Relaxed structures: LaCuOS

The amount of As in LaCuOS was varied, by putting it in place of one S atom in cells of 32 and 16 atoms. In each cell the atoms and the lattice relaxed.

As substituting for S in LaCuOS (P4/nmm), 12.5% As, relaxed in PBE (VASP):
{"group": "I4mm", "cell": {"a": 8.009, "c": 17.246}, "sites": [["As", "2a", 0, 0, 0.3329], ["Cu", "8d", 0, 0.2475, 0.2506], ["Cu", "8d", 0, 0.2492, 0.749], ["La", "2a", 0, 0, 0.0745], ["La", "2a", 0, 0, 0.5722], ["La", "4b", 0, 0.5, 0.0739], ["La", "8c", 0.2495, 0.2495, 0.9272], ["O", "8d", 0, 0.2496, 0.0011], ["O", "8d", 0, 0.2519, 0.5003], ["S", "2a", 0, 0, 0.83], ["S", "4b", 0, 0.5, 0.3267], ["S", "8c", 0.2474, 0.2474, 0.6693]]}

As substituting for S in LaCuOS (P4/nmm), 25% As, relaxed in PBE (VASP):
{"group": "I4mm", "cell": {"a": 5.678, "c": 17.346}, "sites": [["As", "2a", 0, 0, 0.0827], ["Cu", "8c", 0.2467, 0.2467, 0.9996], ["La", "2a", 0, 0, 0.322], ["La", "2a", 0, 0, 0.8242], ["La", "4b", 0, 0.5, 0.1781], ["O", "8c", 0.2488, 0.2488, 0.7512], ["S", "2a", 0, 0, 0.574], ["S", "4b", 0, 0.5, 0.4188]]}
